Relaxed structures: InAlSb2

Biaxial strain was applied to InAlSb2 in the (010) plane. Positive strain is tensile. Indices refer to the conventional cell of the ordered crystal (Cm). On the hexagonal axes of the simpler crystal in which Al and In aren't told apart, (010) is of the type {11-20}. The atoms and the rest of the lattice relaxed, so that the only stress is the imposed one.

InAlSb2 (Cm), -1.5% biaxial strain in the (010) plane, relaxed in PBEsol (VASP):
{"group": "Cm", "cell": {"a": 16.378, "b": 4.525, "c": 10.511, "beta": 105.85}, "sites": [["Al", "2a", 0.0523, 0, 0.6118], ["Al", "2a", 0.3908, 0, 0.2758], ["Al", "2a", 0.4465, 0, 0.8882], ["In", "2a", 0.1078, 0, 0.2253], ["In", "2a", 0.2236, 0.5, 0.9418], ["In", "2a", 0.2799, 0.5, 0.5564], ["Sb", "2a", 0.0941, 0.5, 0.0674], ["Sb", "2a", 0.1436, 0.5, 0.6697], ["Sb", "2a", 0.2694, 0, 0.3987], ["Sb", "2a", 0.3264, 0, 0.0145], ["Sb", "2a", 0.4366, 0.5, 0.7481], ["Sb", "2a", 0.4787, 0.5, 0.3525]]}

InAlSb2 (Cm), -0.75% biaxial strain in the (010) plane, relaxed in PBEsol (VASP):
{"group": "Cm", "cell": {"a": 16.503, "b": 4.498, "c": 10.591, "beta": 105.85}, "sites": [["Al", "2a", 0.0524, 0, 0.6124], ["Al", "2a", 0.3908, 0, 0.2765], ["Al", "2a", 0.4462, 0, 0.888], ["In", "2a", 0.1074, 0, 0.2249], ["In", "2a", 0.2237, 0.5, 0.9427], ["In", "2a", 0.2794, 0.5, 0.556], ["Sb", "2a", 0.0935, 0.5, 0.0655], ["Sb", "2a", 0.1447, 0.5, 0.6714], ["Sb", "2a", 0.2687, 0, 0.3968], ["Sb", "2a", 0.3274, 0, 0.016], ["Sb", "2a", 0.4359, 0.5, 0.7461], ["Sb", "2a", 0.4798, 0.5, 0.3538]]}

InAlSb2 (Cm), +0.75% biaxial strain in the (010) plane, relaxed in PBEsol (VASP):
{"group": "Cm", "cell": {"a": 16.753, "b": 4.45, "c": 10.751, "beta": 105.85}, "sites": [["Al", "2a", 0.0524, 0, 0.613], ["Al", "2a", 0.3905, 0, 0.2774], ["Al", "2a", 0.4457, 0, 0.8882], ["In", "2a", 0.107, 0, 0.2247], ["In", "2a", 0.2236, 0.5, 0.9435], ["In", "2a", 0.2788, 0.5, 0.5558], ["Sb", "2a", 0.0927, 0.5, 0.0628], ["Sb", "2a", 0.1463, 0.5, 0.6737], ["Sb", "2a", 0.2677, 0, 0.3941], ["Sb", "2a", 0.3288, 0, 0.0182], ["Sb", "2a", 0.4348, 0.5, 0.7433], ["Sb", "2a", 0.4814, 0.5, 0.3556]]}

InAlSb2 (Cm), +1.5% biaxial strain in the (010) plane, relaxed in PBEsol (VASP):
{"group": "Cm", "cell": {"a": 16.877, "b": 4.429, "c": 10.831, "beta": 105.85}, "sites": [["Al", "2a", 0.0523, 0, 0.6132], ["Al", "2a", 0.3904, 0, 0.2777], ["Al", "2a", 0.4455, 0, 0.8883], ["In", "2a", 0.1069, 0, 0.2247], ["In", "2a", 0.2234, 0.5, 0.9439], ["In", "2a", 0.2786, 0.5, 0.5558], ["Sb", "2a", 0.0924, 0.5, 0.0617], ["Sb", "2a", 0.1469, 0.5, 0.6746], ["Sb", "2a", 0.2673, 0, 0.393], ["Sb", "2a", 0.3294, 0, 0.019], ["Sb", "2a", 0.4344, 0.5, 0.7421], ["Sb", "2a", 0.4821, 0.5, 0.3562]]}

InAlSb2 (Cm), +1.5% biaxial strain in the (010) plane, other dimensions held, relaxed in PBEsol (VASP):
{"group": "Cm", "cell": {"a": 16.877, "b": 4.473, "c": 10.831, "beta": 105.85}, "sites": [["Al", "2a", 0.0523, 0, 0.613], ["Al", "2a", 0.3905, 0, 0.2777], ["Al", "2a", 0.4457, 0, 0.8884], ["In", "2a", 0.107, 0, 0.2244], ["In", "2a", 0.2236, 0.5, 0.9436], ["In", "2a", 0.2788, 0.5, 0.5556], ["Sb", "2a", 0.0927, 0.5, 0.0625], ["Sb", "2a", 0.1464, 0.5, 0.674], ["Sb", "2a", 0.2675, 0, 0.394], ["Sb", "2a", 0.3289, 0, 0.0185], ["Sb", "2a", 0.4347, 0.5, 0.743], ["Sb", "2a", 0.4817, 0.5, 0.3555]]}
